Relaxed structures: ThZrTiO6

One point defect at a time was put into ThZrTiO6: Th vacancy; Ti-on-Th antisite. The perfect cell has 36 atoms. Its lattice was held, and the atoms relaxed.

ThZrTiO6 (Cm), relaxed in HSE06:
{"group": "Cm", "cell": {"a": 10.254, "b": 3.889, "c": 7.132, "beta": 119.75}, "sites": [["O", "2a", 0.0144, 0, 0.6898], ["O", "2a", 0.1555, 0.5, 0.1129], ["O", "2a", 0.2292, 0.5, 0.5916], ["O", "2a", 0.2734, 0, 0.3903], ["O", "2a", 0.358, 0, 0.9075], ["O", "2a", 0.4664, 0.5, 0.3054], ["Th", "2a", 0.006, 0, 0.0072], ["Ti", "2a", 0.3212, 0.5, 0.3867], ["Zr", "2a", 0.1759, 0, 0.6086]]}

ThZrTiO6 (Cm), relaxed in r2SCAN+D3(BJ)-ATM:
{"group": "Cm", "cell": {"a": 10.26, "b": 3.892, "c": 7.131, "beta": 119.71}, "sites": [["O", "2a", 0.0327, 0, 0.6947], ["O", "2a", 0.1428, 0.5, 0.0888], ["O", "2a", 0.2265, 0.5, 0.6105], ["O", "2a", 0.2703, 0, 0.4071], ["O", "2a", 0.3441, 0, 0.8911], ["O", "2a", 0.4865, 0.5, 0.3106], ["Th", "2a", 0.4941, 0.5, 0.9928], ["Ti", "2a", 0.179, 0, 0.6147], ["Zr", "2a", 0.3238, 0.5, 0.3897]]}

A neutral Th vacancy in ThZrTiO6 (Cm), 36-atom cell, spin-polarized, relaxed in HSE06:
35
Lattice="0 -7.7778 0 3.5568 3.8889 -6.1813 6.6977 3.8889 6.2103" pbc="T T T"
Ti 5.59 -2.045 -3.655
O 5.099 0 -3.678
Ti 5.59 2.045 -3.655
O 5.089 3.889 -3.637
Zr 3.268 -3.889 -2.376
O 3.881 -1.955 -2.403
Zr 3.318 0 -2.431
O 3.881 1.955 -2.403
O 1.279 0 -2.178
O 1.282 -3.889 -2.043
O 6.404 -1.831 -1.908
O 6.404 1.831 -1.908
O 3.971 -3.889 -0.495
O 3.973 0 -0.548
O 8.953 2.042 -0.539
O 8.953 5.736 -0.539
Th 10.005 3.889 -0.093
Th 5.145 -1.933 0.053
Th 5.145 1.933 0.053
O 6.325 0 0.636
O 6.394 3.889 0.554
O 1.202 -5.474 0.894
O 1.202 -2.304 0.894
O 3.725 -1.769 1.91
O 3.725 1.769 1.91
O 8.811 3.889 2.005
O 8.743 0 2.09
O 6.482 -1.943 2.323
O 6.482 1.943 2.323
Ti 6.948 3.889 2.286
Ti 6.907 0 2.353
O 5.317 -3.889 3.383
O 5.413 0 3.662
Zr 4.822 -1.998 3.821
Zr 4.822 1.998 3.821

A neutral Th vacancy in ThZrTiO6 (Cm), 36-atom cell, spin-polarized, relaxed in PBEsol:
35
Lattice="0 -7.7612 0 3.5815 3.8806 -6.1424 6.686 3.8806 6.1376" pbc="T T T"
Ti 5.553 -2.005 -3.73
Ti 5.553 2.005 -3.73
O 5.159 0 -3.56
O 5.095 3.881 -3.631
Zr 3.289 -3.881 -2.408
O 3.903 -1.945 -2.378
Zr 3.299 0 -2.376
O 3.903 1.945 -2.378
O 1.29 0 -2.186
O 1.294 -3.881 -1.977
O 6.441 -1.836 -1.892
O 6.441 1.836 -1.892
O 3.953 -3.881 -0.496
O 3.952 0 -0.5
O 9.011 2.073 -0.511
O 9.011 5.688 -0.511
Th 10.12 3.881 -0.093
Th 5.151 -1.943 0.019
Th 5.151 1.943 0.019
O 6.394 3.881 0.508
O 6.352 0 0.562
O 1.153 -5.519 0.832
O 1.153 -2.243 0.832
O 3.724 -1.803 1.869
O 3.724 1.803 1.869
O 8.83 3.881 1.921
O 8.734 0 2.032
O 6.461 -1.941 2.267
Ti 6.929 0 2.292
O 6.461 1.941 2.267
Ti 6.953 3.881 2.271
O 5.34 -3.881 3.426
O 5.421 0 3.629
Zr 4.792 -1.975 3.754
Zr 4.792 1.975 3.754

A neutral Th vacancy in ThZrTiO6 (Cm), 36-atom cell, spin-polarized, relaxed in r2SCAN:
35
Lattice="0 -7.7974 0 3.5595 3.8987 -6.197 6.7177 3.8987 6.2345" pbc="T T T"
Ti 5.591 -2.049 -3.692
O 5.106 0 -3.689
Ti 5.591 2.049 -3.692
O 5.096 3.899 -3.657
Zr 3.269 -3.899 -2.385
O 3.882 -1.957 -2.413
Zr 3.304 0 -2.413
O 3.882 1.957 -2.413
O 1.268 0 -2.177
O 1.281 -3.899 -2.022
O 6.413 -1.82 -1.913
O 6.413 1.82 -1.913
O 3.976 -3.899 -0.49
O 3.975 0 -0.528
O 8.967 2.045 -0.512
O 8.967 5.752 -0.512
Th 10.043 3.899 -0.064
Th 5.166 -1.941 0.056
Th 5.166 1.941 0.056
O 6.357 0 0.632
O 6.425 3.899 0.552
O 1.196 -5.515 0.879
O 1.196 -2.282 0.879
O 3.744 -1.769 1.914
O 3.744 1.769 1.914
O 8.841 3.899 2.016
O 8.771 0 2.098
O 6.506 -1.948 2.34
O 6.506 1.948 2.34
Ti 6.968 3.899 2.308
Ti 6.937 0 2.364
O 5.321 -3.899 3.401
O 5.426 0 3.684
Zr 4.83 -1.999 3.843
Zr 4.83 1.999 3.843

A neutral Th vacancy in ThZrTiO6 (Cm), 36-atom cell, spin-polarized, relaxed in r2SCAN+D3(BJ)-ATM:
35
Lattice="0 -7.7839 0 3.5549 3.892 -6.1813 6.7051 3.892 6.2166" pbc="T T T"
Ti 5.58 -2.043 -3.69
O 5.089 0 -3.695
Ti 5.58 2.043 -3.69
O 5.086 3.892 -3.652
Zr 3.262 -3.892 -2.381
O 3.876 -1.953 -2.408
Zr 3.293 0 -2.403
O 3.876 1.953 -2.408
O 1.26 0 -2.162
O 1.276 -3.892 -2.019
O 6.401 -1.811 -1.907
O 6.401 1.811 -1.907
O 3.963 -3.892 -0.485
O 3.961 0 -0.52
O 8.955 2.037 -0.5
O 8.955 5.747 -0.5
Th 10.034 3.892 -0.06
Th 5.156 -1.937 0.056
Th 5.156 1.937 0.056
O 6.419 3.892 0.543
O 6.351 0 0.624
O 1.21 -5.517 0.854
O 1.21 -2.267 0.854
O 3.739 -1.761 1.912
O 3.739 1.761 1.912
O 8.825 3.892 2.011
O 8.76 0 2.081
O 6.495 -1.944 2.333
O 6.495 1.944 2.333
Ti 6.954 3.892 2.301
Ti 6.929 0 2.357
O 5.305 -3.892 3.385
O 5.417 0 3.684
Zr 4.82 -1.996 3.839
Zr 4.82 1.996 3.839

A neutral Ti-on-Th antisite in ThZrTiO6 (Cm), 36-atom cell, relaxed in HSE06:
36
Lattice="0 -7.7778 0 3.5568 3.8889 -6.1813 6.6977 3.8889 6.2103" pbc="T T T"
O 4.882 0 -3.919
Ti 5.458 -2.026 -3.799
Ti 5.458 2.026 -3.799
O 5.15 3.889 -3.443
O 3.799 -1.924 -2.489
O 3.799 1.924 -2.489
Zr 3.222 -3.889 -2.422
Zr 3.145 0 -2.442
O 6.41 -1.827 -1.854
O 6.41 1.827 -1.854
O 1.272 -3.889 -1.843
O 1.169 0 -1.762
O 3.97 0 -0.597
O 9.304 1.477 -0.641
O 9.304 6.301 -0.641
O 3.949 -3.889 -0.527
Th 5.117 -1.911 0.028
Th 5.117 1.911 0.028
Th 0.122 -3.889 0.097
O 6.361 3.889 0.629
O 1.089 -6.06 0.762
O 1.089 -1.718 0.762
O 6.259 0 0.753
O 3.693 -1.84 1.913
O 8.859 0 1.924
O 3.693 1.84 1.913
O 8.804 3.889 1.907
Ti 6.943 3.889 2.314
Ti 7.157 0 2.38
O 6.567 -1.909 2.463
O 6.567 1.909 2.463
O 5.234 -3.889 3.268
Zr 4.766 -1.965 3.787
Zr 4.766 1.965 3.787
O 5.336 0 4.104
Ti 6.781 3.889 5.939

A neutral Ti-on-Th antisite in ThZrTiO6 (Cm), 36-atom cell, relaxed in PBEsol:
36
Lattice="0 -7.7612 0 3.5815 3.8806 -6.1424 6.686 3.8806 6.1376" pbc="T T T"
O 4.892 0 -3.899
Ti 5.482 -2.012 -3.773
Ti 5.482 2.012 -3.773
O 5.173 3.881 -3.416
Zr 3.238 -3.881 -2.411
O 3.824 -1.917 -2.444
Zr 3.147 0 -2.419
O 3.824 1.917 -2.444
O 1.276 -3.881 -1.859
O 6.425 -1.811 -1.862
O 6.425 1.811 -1.862
O 1.164 0 -1.764
O 3.953 0 -0.565
O 9.31 1.492 -0.645
O 9.31 6.269 -0.645
O 3.939 -3.881 -0.505
Th 5.12 -1.91 0.012
Th 5.12 1.91 0.012
Th 0.102 -3.881 0.08
O 6.366 3.881 0.57
O 1.083 -6.06 0.741
O 1.083 -1.701 0.741
O 6.291 0 0.674
O 8.899 0 1.839
O 8.811 3.881 1.845
O 3.694 -1.832 1.874
O 3.694 1.832 1.874
Ti 7.183 0 2.308
Ti 6.947 3.881 2.271
O 6.559 -1.897 2.401
O 6.559 1.897 2.401
O 5.234 -3.881 3.227
Zr 4.76 -1.956 3.743
Zr 4.76 1.956 3.743
O 5.329 0 4.092
Ti 6.773 3.881 5.894

A neutral Ti-on-Th antisite in ThZrTiO6 (Cm), 36-atom cell, relaxed in r2SCAN:
36
Lattice="0 -7.7974 0 3.5595 3.8987 -6.197 6.7177 3.8987 6.2345" pbc="T T T"
O 4.897 0 -3.929
Ti 5.469 -2.025 -3.808
Ti 5.469 2.025 -3.808
O 5.168 3.899 -3.44
O 3.801 -1.927 -2.488
O 3.801 1.927 -2.488
Zr 3.229 -3.899 -2.427
Zr 3.138 0 -2.435
O 1.265 -3.899 -1.873
O 6.416 -1.819 -1.856
O 6.416 1.819 -1.856
O 1.156 0 -1.764
O 3.964 0 -0.58
O 9.31 1.49 -0.621
O 9.31 6.308 -0.621
O 3.94 -3.899 -0.516
Th 5.125 -1.917 0.033
Th 5.125 1.917 0.033
Th 0.112 -3.899 0.087
O 6.379 3.899 0.625
O 6.296 0 0.734
O 1.095 -6.087 0.758
O 1.095 -1.71 0.758
O 3.711 -1.838 1.922
O 8.919 0 1.904
O 3.711 1.838 1.922
O 8.83 3.899 1.917
Ti 6.963 3.899 2.326
Ti 7.2 0 2.365
O 6.593 -1.906 2.475
O 6.593 1.906 2.475
O 5.249 -3.899 3.285
Zr 4.779 -1.967 3.811
Zr 4.779 1.967 3.811
O 5.333 0 4.152
Ti 6.793 3.899 5.988

A neutral Ti-on-Th antisite in ThZrTiO6 (Cm), 36-atom cell, relaxed in r2SCAN+D3(BJ)-ATM:
36
Lattice="0 -7.7839 0 3.5549 3.892 -6.1813 6.7051 3.892 6.2166" pbc="T T T"
O 4.895 0 -3.917
Ti 5.462 -2.016 -3.797
Ti 5.462 2.016 -3.797
O 5.16 3.892 -3.431
O 3.795 -1.922 -2.476
O 3.795 1.922 -2.476
Zr 3.227 -3.892 -2.42
Zr 3.124 0 -2.419
O 1.259 -3.892 -1.891
O 6.403 -1.811 -1.856
O 6.403 1.811 -1.856
O 1.146 0 -1.758
O 3.95 0 -0.567
O 9.286 1.488 -0.612
O 9.286 6.296 -0.612
O 3.924 -3.892 -0.506
Th 5.117 -1.914 0.033
Th 5.117 1.914 0.033
Th 0.108 -3.892 0.081
O 6.372 3.892 0.617
O 6.303 0 0.71
O 1.094 -6.074 0.751
O 1.094 -1.71 0.751
O 3.706 -1.83 1.916
O 8.927 0 1.875
O 3.706 1.83 1.916
O 8.816 3.892 1.91
Ti 7.207 0 2.338
Ti 6.952 3.892 2.32
O 6.582 -1.897 2.461
O 6.582 1.897 2.461
O 5.241 -3.892 3.273
Zr 4.77 -1.961 3.802
Zr 4.77 1.961 3.802
O 5.312 0 4.168
Ti 6.771 3.892 5.988
